Relaxed structures: GeSi2C3

In GeSi2C3, every Si atom was replaced by Sn or Pb. Each began in the structure of GeSi2C3, and the atoms and the lattice relaxed within its symmetry.

GeSi2C3 (C2/m), relaxed in PBEsol (GPAW):
{"group": "C2/m", "cell": {"a": 17.944, "b": 2.73, "c": 5.793, "beta": 106.89}, "sites": [["C", "4i", 0.0124, 0, 0.386], ["C", "4i", 0.1351, 0.5, 0.9964], ["C", "4i", 0.1499, 0, 0.1353], ["Ge", "4i", 0.2088, 0.5, 0.765], ["Si", "4i", 0.0268, 0.5, 0.8362], ["Si", "4i", 0.122, 0, 0.4213]]}
